Relaxed structures: BeHgZn2Te4

One point defect at a time was put into BeHgZn2Te4: Li interstitial; Cu interstitial. The perfect cell has 32 atoms. Its lattice was held, and the atoms relaxed.

BeHgZn2Te4 (I-4), relaxed in r2SCAN+D4:
{"group": "I-4", "cell": {"a": 6.077, "c": 12.174}, "sites": [["Be", "2d", 0, 0.5, 0.75], ["Hg", "2a", 0, 0, 0], ["Te", "8g", 0.2238, 0.7493, 0.6357], ["Zn", "2b", 0, 0, 0.5], ["Zn", "2c", 0, 0.5, 0.25]]}

A neutral Li interstitial in BeHgZn2Te4 (I-4), 32-atom cell, relaxed in r2SCAN:
33
Lattice="6.1078 6.1078 0 6.1078 -6.1078 0 0 6.1078 -12.2103" pbc="T T T"
Zn 3.069 3.048 -12.179
Hg 6.076 0.034 -12.054
Zn 9.134 3.092 -12.086
Hg 6.141 6.086 -12.061
Te 4.557 4.387 -10.49
Te 7.679 7.827 -10.492
Te 7.631 1.716 -10.422
Te 10.679 4.417 -10.422
Be 6.071 3.068 -9.059
Zn 3.02 6.055 -9.104
Zn 9.159 6.137 -9.058
Be 6.161 9.168 -9.099
Te 4.88 7.491 -7.823
Te 4.755 1.524 -7.666
Te 1.333 4.602 -7.651
Te 7.38 4.675 -7.699
Hg 9.291 2.992 -6.358
Hg 3.066 3.07 -6.069
Zn 6.103 0.043 -5.958
Zn 6.059 6.168 -5.959
Li 7.81 4.394 -4.583
Te 4.567 -1.346 -4.321
Te 1.55 1.395 -4.334
Te 7.655 1.424 -4.338
Te 4.571 4.727 -4.327
Zn 6.086 -3.034 -2.933
Be 3.089 0.037 -2.904
Be 9.145 0.026 -2.946
Zn 6.038 2.973 -2.869
Te 7.795 -1.517 -1.569
Te 10.537 1.515 -1.58
Te 7.763 4.602 -1.556
Te 4.392 1.514 -1.473

A neutral Li interstitial in BeHgZn2Te4 (I-4), 32-atom cell, relaxed in PBEsol:
33
Lattice="6.0513 6.0513 0 6.0513 -6.0513 0 0 6.0513 -12.1186" pbc="T T T"
Hg 6.027 0.033 -11.994
Zn 3.05 3.013 -12.05
Zn 9.055 3.058 -12.008
Hg 6.095 6.024 -11.991
Te 7.556 1.702 -10.363
Te 4.538 4.361 -10.386
Te 10.584 4.383 -10.366
Te 7.587 7.744 -10.388
Be 6.041 3.035 -8.988
Zn 2.987 6.016 -9.043
Zn 9.079 6.065 -8.993
Be 6.083 9.1 -9.032
Te 4.76 7.506 -7.739
Te 4.719 1.511 -7.631
Te 1.333 4.548 -7.611
Te 7.395 4.552 -7.608
Hg 9.203 2.934 -6.096
Zn 6.052 0.029 -5.964
Hg 3.054 3.034 -6.019
Zn 6.018 6.106 -5.994
Li 7.627 4.443 -4.498
Te 4.538 -1.321 -4.302
Te 1.53 1.375 -4.32
Te 7.561 1.379 -4.305
Te 4.542 4.703 -4.314
Zn 6.035 -3.018 -2.921
Be 3.041 0.031 -2.898
Be 9.077 0.019 -2.935
Zn 5.973 2.962 -2.85
Te 7.733 -1.505 -1.579
Te 10.43 1.509 -1.574
Te 4.35 1.485 -1.478
Te 7.708 4.548 -1.543

A neutral Li interstitial in BeHgZn2Te4 (I-4), 32-atom cell, relaxed in r2SCAN+D4:
33
Lattice="6.0774 6.0774 0 6.0774 -6.0774 0 0 6.0774 -12.1737" pbc="T T T"
Zn 3.054 3.033 -12.145
Zn 9.089 3.077 -12.052
Hg 6.046 0.034 -12.015
Hg 6.111 6.055 -12.022
Te 4.533 4.363 -10.457
Te 7.643 7.789 -10.459
Te 7.594 1.711 -10.39
Te 10.624 4.393 -10.389
Zn 3.002 6.024 -9.077
Be 6.131 9.121 -9.071
Be 6.041 3.053 -9.03
Zn 9.112 6.105 -9.03
Te 4.857 7.45 -7.803
Te 7.339 4.654 -7.675
Te 4.733 1.513 -7.644
Te 1.323 4.579 -7.628
Hg 9.251 2.986 -6.344
Hg 3.053 3.056 -6.054
Zn 6.074 0.044 -5.937
Zn 6.026 6.141 -5.935
Li 7.763 4.376 -4.573
Te 4.545 -1.341 -4.309
Te 1.545 1.391 -4.32
Te 7.624 1.42 -4.33
Te 4.548 4.702 -4.311
Zn 6.057 -3.019 -2.924
Be 3.072 0.034 -2.896
Be 9.1 0.026 -2.939
Zn 6.011 2.955 -2.86
Te 7.757 -1.508 -1.566
Te 10.485 1.506 -1.577
Te 7.723 4.579 -1.551
Te 4.37 1.503 -1.469

A neutral Cu interstitial in BeHgZn2Te4 (I-4), 32-atom cell, relaxed in r2SCAN:
33
Lattice="6.1078 6.1078 0 6.1078 -6.1078 0 0 6.1078 -12.2103" pbc="T T T"
Zn 3.226 2.885 -12.066
Hg 0.053 6.081 -12.08
Hg 6.122 6.104 -12.137
Te 7.723 1.727 -10.564
Te 10.681 4.361 -10.559
Te 4.633 4.399 -10.461
Te 7.667 7.77 -10.465
Be 6.208 3.025 -9.135
Zn 9.197 6.039 -9.128
Zn 3.079 6.137 -9.14
Be 6.102 9.174 -9.139
Te 4.947 1.35 -7.845
Te 1.234 4.735 -7.83
Te 7.502 4.568 -7.7
Te 4.781 7.629 -7.719
Hg 3.157 3.098 -6.633
Hg 9.207 3.051 -6.09
Zn 6.145 6.128 -6.039
Zn 6.138 0.002 -5.941
Te 1.674 1.508 -4.485
Te 4.579 -1.385 -4.382
Te 7.703 1.39 -4.383
Te 4.514 4.679 -4.443
Cu 6.749 5.503 -3.528
Zn 6.16 -3.043 -3.023
Be 3.055 -0.005 -3.01
Be 9.202 0.007 -3
Zn 6.14 3.025 -2.986
Te 7.809 -1.49 -1.628
Te 4.458 1.501 -1.632
Te 10.629 1.481 -1.631
Te 7.917 4.517 -1.489
Zn 3.083 3.061 -0.054

A neutral Cu interstitial in BeHgZn2Te4 (I-4), 32-atom cell, relaxed in PBEsol:
33
Lattice="6.0513 6.0513 0 6.0513 -6.0513 0 0 6.0513 -12.1186" pbc="T T T"
Hg 6.057 6.052 -12.052
Zn 3.218 2.834 -11.976
Hg 0.077 6.003 -11.996
Te 7.649 1.71 -10.483
Te 10.587 4.32 -10.477
Te 4.596 4.356 -10.381
Te 7.59 7.697 -10.388
Be 6.152 3 -9.065
Zn 9.104 5.98 -9.061
Zn 3.056 6.079 -9.071
Be 6.047 9.084 -9.07
Te 4.905 1.334 -7.791
Te 1.218 4.693 -7.77
Te 4.746 7.555 -7.662
Te 7.429 4.521 -7.638
Hg 3.133 3.071 -6.585
Hg 9.126 3.017 -6.049
Zn 6.095 6.072 -5.977
Zn 6.078 0.004 -5.879
Te 1.677 1.518 -4.466
Te 4.454 4.624 -4.421
Te 4.518 -1.369 -4.343
Te 7.636 1.385 -4.344
Cu 6.644 5.513 -3.454
Zn 6.105 -3.006 -3.009
Be 2.999 -0.003 -2.99
Be 9.115 0.003 -2.984
Zn 6.081 3.013 -2.963
Te 7.736 -1.469 -1.616
Te 10.554 1.443 -1.633
Te 4.409 1.481 -1.63
Te 7.86 4.455 -1.482
Zn 3.056 3.032 -0.057

A neutral Cu interstitial in BeHgZn2Te4 (I-4), 32-atom cell, relaxed in r2SCAN+D4:
33
Lattice="6.0774 6.0774 0 6.0774 -6.0774 0 0 6.0774 -12.1737" pbc="T T T"
Hg 6.088 6.074 -12.097
Zn 3.216 2.864 -12.032
Hg 0.058 6.044 -12.041
Te 7.686 1.721 -10.532
Te 10.625 4.337 -10.527
Te 4.608 4.374 -10.426
Te 7.63 7.733 -10.432
Be 6.178 3.009 -9.106
Zn 9.147 6.007 -9.099
Zn 3.062 6.106 -9.112
Be 6.07 9.127 -9.112
Te 4.927 1.335 -7.822
Te 1.219 4.717 -7.806
Te 7.46 4.545 -7.674
Te 4.759 7.588 -7.697
Hg 3.146 3.09 -6.633
Hg 9.163 3.035 -6.074
Zn 6.115 6.1 -6.015
Zn 6.106 0.004 -5.912
Te 1.677 1.51 -4.481
Te 4.554 -1.38 -4.364
Te 7.666 1.386 -4.366
Te 4.485 4.649 -4.435
Cu 6.706 5.494 -3.507
Zn 6.135 -3.029 -3.018
Be 3.036 -0.003 -3.001
Be 9.157 0.005 -2.992
Zn 6.109 3.014 -2.975
Te 7.769 -1.48 -1.623
Te 4.435 1.492 -1.629
Te 10.583 1.468 -1.63
Te 7.882 4.488 -1.485
Zn 3.067 3.046 -0.057
